CdNbAu2 (P4/mmm)

CdNbAu2 was modelled from MgNbPt2 (P4/mmm) by replacing Mg by Cd, then replacing Pt by Au.

The geometry is from r2SCAN (our DFT code, 500 eV cutoff) under symmetry constraints. Values from the hybrid HSE06 (our DFT code), PBEsol (our DFT code) and the machine-learned potential SevenNet-0 follow a separate relaxation.

Computing times, on virtual CPUs of a shared AMD EPYC server
Method | k-points | One run
r2SCAN (our DFT code) | 13×13×5 | 28 s on 1 CPU
r2SCAN (VASP) | 13×13×5 | not given
PBEsol (our DFT code) | 13×13×5 | 27 s on 1 CPU
r2SCAN+rVV10 (our DFT code) | 13×13×5 | 37 s on 1 CPU
HSE06 (our DFT code) | 11×11×4 | 32 s on 4 CPUs
SevenNet-0 | n/a | under 1 s on 1 CPU
PBEsol+DMFT (w2dynamics) | 18×18×6 | not given
One run is the wall time to compute the 4-atom cell from scratch, at fixed geometry with those k-points, plus any analysis of its bands, orbitals and charges, which differs between methods. DMFT's k-points and times are for primitive cells, which can have fewer atoms, and one run covers its bands and all the iterations of its loop.

HSE06 tends to make a metal's bands too wide and its moments too large, so a GGA is often nearer to measurement. The density of states is a broadened average over interpolated bands, and can be 20% or more from the value at the Fermi level itself.

{"space_group": "P4/mmm (No. 123)", "abc_angstrom": [2.97, 2.97, 8.187], "angles": [90, 90, 90], "sites": [["Cd", "1a", 0, 0, 0], ["Nb", "1b", 0, 0, 0.5], ["Au", "2h", 0.5, 0.5, 0.2597]]}

At 0 K, r2SCAN finds no imaginary vibration at the zone centre, though SevenNet-0 finds almost no stiffness against one strain.

Property | Method and value
Formation energy (eV/atom) | r2SCAN gives −0.183, HSE06 gives −0.163, PBEsol gives −0.190, SevenNet-0 gives −0.166
Volume per atom (Å³) | r2SCAN gives 18.05, HSE06 gives 18.06, PBEsol gives 17.58, SevenNet-0 gives 18.66
Bulk modulus (GPa) | HSE06 gives 135, PBEsol gives 148
Density of states at E_F (states/eV per atom) | r2SCAN gives 0.60, HSE06 gives 0.52, PBEsol gives 0.60
Shear modulus (GPa) | HSE06 gives 40, PBEsol gives 44
Debye temperature from elasticity (K) | HSE06 gives 217, PBEsol gives 227
Highest phonon at Γ (cm⁻¹) | r2SCAN gives 186, HSE06 gives 186, PBEsol gives 191, SevenNet-0 gives 154

It has no band gap in r2SCAN. It has none in HSE06 either. The hybrid M06-SX in the program VASP has no result, as it failed a test of convergence. Dynamical mean-field theory (PBEsol+DMFT in w2dynamics; U = 3 eV and J = 0.48 eV on Nb d) describes the paramagnet at 600 K. Such results depend on U and J. The paramagnet is a Fermi liquid. It has a mass enhancement of 1.1 and no large unscreened d moment.